LiAgF2 (Pmma)

LiAgF2 was derived from AgF (P63/mmc) by replacing 50% of the Ag by K in an ordered pattern, then replacing K by Li.

The geometry is from r2SCAN (VASP, 520 eV cutoff) under symmetry constraints. Single-point runs followed with the hybrid HSE06 (VASP). Values from PBEsol (VASP) and the machine-learned potential SevenNet-0 follow a separate relaxation.

Computing times, on virtual CPUs of a shared Intel Xeon server
Method | k-points | One run
r2SCAN (VASP) | 7×13×7 | 3.1 min on 4 CPUs
PBEsol (VASP) | 7×13×7 | 98 s on 2 CPUs
HSE06 (VASP) | 4×7×4 | 15 min on 16 CPUs
SevenNet-0 | n/a | under 1 s on 1 CPU
One run is the wall time to compute the 8-atom cell from scratch, at fixed geometry with those k-points, plus any analysis of its bands, orbitals and charges, which differs between methods.

A machine-learned potential finds that this structure, once disturbed, distorts and gains at least 136 meV per atom.

The crystal is orthorhombic, Pmma (No. 51), with a = 5.706 Å, b = 2.943 Å, c = 6.237 Å. Its sites are F 2a (0, 0, 0), 2d (0, 1/2, 1/2); Li 2f (1/4, 1/2, 0.086); Ag 2e (1/4, 0, 0.675).

At 0 K, local-orbital PBEsol in the program SIESTA finds it unstable, with imaginary vibration at the zone centre (down to 204i cm⁻¹).

Band gap (eV): r2SCAN gives 0.79, HSE06 gives 2.09, PBEsol gives 0.24
Formation energy (eV/atom): r2SCAN gives −1.961, PBEsol gives −1.732, SevenNet-0 gives −1.760
Volume per atom (Å³): r2SCAN gives 13.09, PBEsol gives 12.92, SevenNet-0 gives 13.60
Harmonic-mean electron mass (m_e): r2SCAN gives 0.499
Highest TO phonon at Γ (cm⁻¹): SevenNet-0 gives 363

In r2SCAN the gap is indirect; the valence edge is mainly Ag d and F p; the conduction edge is mainly Ag s.